Monoclinic Mo12Pt2AgAl from first principles

The starting structure is that of Mo3Pt (Pm-3n), with 1/4 of the Pt replaced by Al and 1/4 of the Pt replaced by Ag in one ordered arrangement.

Method
We optimised the atoms and lattice with plane-wave PBE in VASP, keeping the symmetry. For comparison we relaxed it with the machine-learned potential MACE-MPA-0 and SCAN (VASP).

Computing times, on virtual CPUs of a shared server
Method | k-points | One run
PBE (VASP) | 5×6×5 | 3.3 min on 6 CPUs
SCAN (VASP) | 5×6×5 | 2.7 min on 12 CPUs
MACE-MPA-0 | n/a | under 1 s on 1 CPU
One run is the wall time to compute the 16-atom cell from scratch, at fixed geometry with those k-points, plus any analysis of its bands, orbitals and charges, which differs between methods.

The density of states is a broadened average over interpolated bands, and can be 20% or more from the value at the Fermi level itself.

Structure
The crystal is monoclinic (P2/m). Its primitive cell in fractional coordinates:
a, b, c = 7.077, 5.015, 7.086 Å; α, β, γ = 90°, 90.16°, 90°
Al 0 0.5 0.5
Mo 0.1214 0 0.3769
Mo 0.8786 0 0.6231
Mo 0.1237 0.5 0.1306
Mo 0.369 0.5 0.3753
Mo 0.7527 0.2519 0.2491
Mo 0.7527 0.7481 0.2491
Mo 0.6244 0 0.8776
Mo 0.3756 0 0.1224
Mo 0.631 0.5 0.6247
Mo 0.8763 0.5 0.8694
Mo 0.2473 0.2519 0.7509
Mo 0.2473 0.7481 0.7509
Ag 0.5 0 0.5
Pt 0 0 0
Pt 0.5 0.5 0

Properties
Property | PBE | MACE-MPA-0 | SCAN
Formation energy (eV/atom) | −0.012 | −0.012 | n/a
Volume per atom (Å³) | 15.72 | 15.75 | 15.33
Bulk modulus (GPa) | n/a | 268 | n/a
Density of states within 0.4 eV of E_F (states/eV per atom) | 0.84 | n/a | 0.77

It has no band gap in PBE, and the states at the Fermi level are mainly Mo d.

Stability
At 0 K, MACE-MPA-0 finds no imaginary vibration in a supercell of 32 atoms.